Relaxed structures: MgZrZn2

In MgZrZn2, every Mg atom was replaced by Al, Sc or Ag. Each began in the structure of MgZrZn2, and the atoms and the lattice relaxed within its symmetry.

MgZrZn2 (Amm2), relaxed in LDA (VASP):
{"group": "Amm2", "cell": {"a": 4.22, "b": 2.992, "c": 10.771}, "sites": [["Mg", "2a", 0, 0, 0.0013], ["Zn", "2a", 0, 0, 0.7263], ["Zn", "2b", 0.5, 0, 0.5934], ["Zr", "2b", 0.5, 0, 0.3293]]}

MgZrZn2 (Amm2), relaxed in BEEF-vdW (VASP):
{"group": "Amm2", "cell": {"a": 4.36, "b": 3.089, "c": 11.06}, "sites": [["Mg", "2a", 0, 0, 0.9986], ["Zn", "2a", 0, 0, 0.7285], ["Zn", "2b", 0.5, 0, 0.593], ["Zr", "2b", 0.5, 0, 0.3302]]}

MgZrZn2 (Amm2), relaxed in r2SCAN (our DFT code):
{"group": "Amm2", "cell": {"a": 4.278, "b": 3.105, "c": 10.861}, "sites": [["Mg", "2a", 0, 0, 0.0026], ["Zn", "2a", 0, 0, 0.7269], ["Zn", "2b", 0.5, 0, 0.5929], ["Zr", "2b", 0.5, 0, 0.3279]]}

AlZrZn2 (Amm2), relaxed in LDA (VASP):
{"group": "Amm2", "cell": {"a": 4.089, "b": 2.947, "c": 10.704}, "sites": [["Al", "2a", 0, 0, 0.9902], ["Zn", "2a", 0, 0, 0.7243], ["Zn", "2b", 0.5, 0, 0.5964], ["Zr", "2b", 0.5, 0, 0.3395]]}

AlZrZn2 (Amm2), relaxed in BEEF-vdW (VASP):
{"group": "Amm2", "cell": {"a": 4.216, "b": 3.008, "c": 11.067}, "sites": [["Al", "2a", 0, 0, 0.9845], ["Zn", "2a", 0, 0, 0.7259], ["Zn", "2b", 0.5, 0, 0.5975], ["Zr", "2b", 0.5, 0, 0.3424]]}

AlZrZn2 (Amm2), relaxed in r2SCAN (our DFT code):
{"group": "Amm2", "cell": {"a": 4.155, "b": 2.99, "c": 10.865}, "sites": [["Al", "2a", 0, 0, 0.99], ["Zn", "2a", 0, 0, 0.7236], ["Zn", "2b", 0.5, 0, 0.5964], ["Zr", "2b", 0.5, 0, 0.3403]]}

ScZrZn2 (Amm2), relaxed in LDA (VASP):
{"group": "Amm2", "cell": {"a": 4.168, "b": 3.222, "c": 10.526}, "sites": [["Sc", "2a", 0, 0, 0.0045], ["Zn", "2a", 0, 0, 0.7313], ["Zn", "2b", 0.5, 0, 0.5905], ["Zr", "2b", 0.5, 0, 0.3239]]}

ScZrZn2 (Amm2), relaxed in BEEF-vdW (VASP):
{"group": "Amm2", "cell": {"a": 4.315, "b": 3.296, "c": 10.853}, "sites": [["Sc", "2a", 0, 0, 0.0015], ["Zn", "2a", 0, 0, 0.7325], ["Zn", "2b", 0.5, 0, 0.5901], ["Zr", "2b", 0.5, 0, 0.3262]]}

ScZrZn2 (Amm2), relaxed in r2SCAN (our DFT code):
{"group": "Amm2", "cell": {"a": 4.226, "b": 3.343, "c": 10.669}, "sites": [["Sc", "2a", 0, 0, 0.0061], ["Zn", "2a", 0, 0, 0.7323], ["Zn", "2b", 0.5, 0, 0.5899], ["Zr", "2b", 0.5, 0, 0.3219]]}

AgZrZn2 (Amm2), relaxed in LDA (VASP):
{"group": "Amm2", "cell": {"a": 4.174, "b": 2.813, "c": 10.928}, "sites": [["Ag", "2a", 0, 0, 0.9934], ["Zn", "2a", 0, 0, 0.7211], ["Zn", "2b", 0.5, 0, 0.5982], ["Zr", "2b", 0.5, 0, 0.3376]]}

AgZrZn2 (Amm2), relaxed in BEEF-vdW (VASP):
{"group": "Amm2", "cell": {"a": 4.346, "b": 2.926, "c": 11.26}, "sites": [["Ag", "2a", 0, 0, 0.9902], ["Zn", "2a", 0, 0, 0.7247], ["Zn", "2b", 0.5, 0, 0.5989], ["Zr", "2b", 0.5, 0, 0.3365]]}

AgZrZn2 (Amm2), relaxed in r2SCAN (our DFT code):
{"group": "Amm2", "cell": {"a": 4.254, "b": 2.881, "c": 11.11}, "sites": [["Ag", "2a", 0, 0, 0.9938], ["Zn", "2a", 0, 0, 0.7215], ["Zn", "2b", 0.5, 0, 0.5984], ["Zr", "2b", 0.5, 0, 0.3366]]}

AgZrZn2 (Amm2), held on the lattice of MgZrZn2, relaxed in PBEsol (our DFT code):
{"group": "Amm2", "cell": {"a": 4.269, "b": 3.033, "c": 10.864}, "sites": [["Ag", "2a", 0, 0, 0.9945], ["Zn", "2a", 0, 0, 0.7249], ["Zn", "2b", 0.5, 0, 0.5972], ["Zr", "2b", 0.5, 0, 0.3336]]}

AgZrZn2 (Amm2), held on the lattice of MgZrZn2, relaxed in LDA (VASP):
{"group": "Amm2", "cell": {"a": 4.22, "b": 2.992, "c": 10.771}, "sites": [["Ag", "2a", 0, 0, 0.9953], ["Zn", "2a", 0, 0, 0.7241], ["Zn", "2b", 0.5, 0, 0.597], ["Zr", "2b", 0.5, 0, 0.3339]]}

AgZrZn2 (Amm2), held on the lattice of MgZrZn2, relaxed in BEEF-vdW (VASP):
{"group": "Amm2", "cell": {"a": 4.36, "b": 3.089, "c": 11.06}, "sites": [["Ag", "2a", 0, 0, 0.9922], ["Zn", "2a", 0, 0, 0.7277], ["Zn", "2b", 0.5, 0, 0.5974], ["Zr", "2b", 0.5, 0, 0.333]]}

AgZrZn2 (Amm2), held on the lattice of MgZrZn2, relaxed in r2SCAN (our DFT code):
{"group": "Amm2", "cell": {"a": 4.278, "b": 3.105, "c": 10.861}, "sites": [["Ag", "2a", 0, 0, 0.9964], ["Zn", "2a", 0, 0, 0.7256], ["Zn", "2b", 0.5, 0, 0.5966], ["Zr", "2b", 0.5, 0, 0.3317]]}
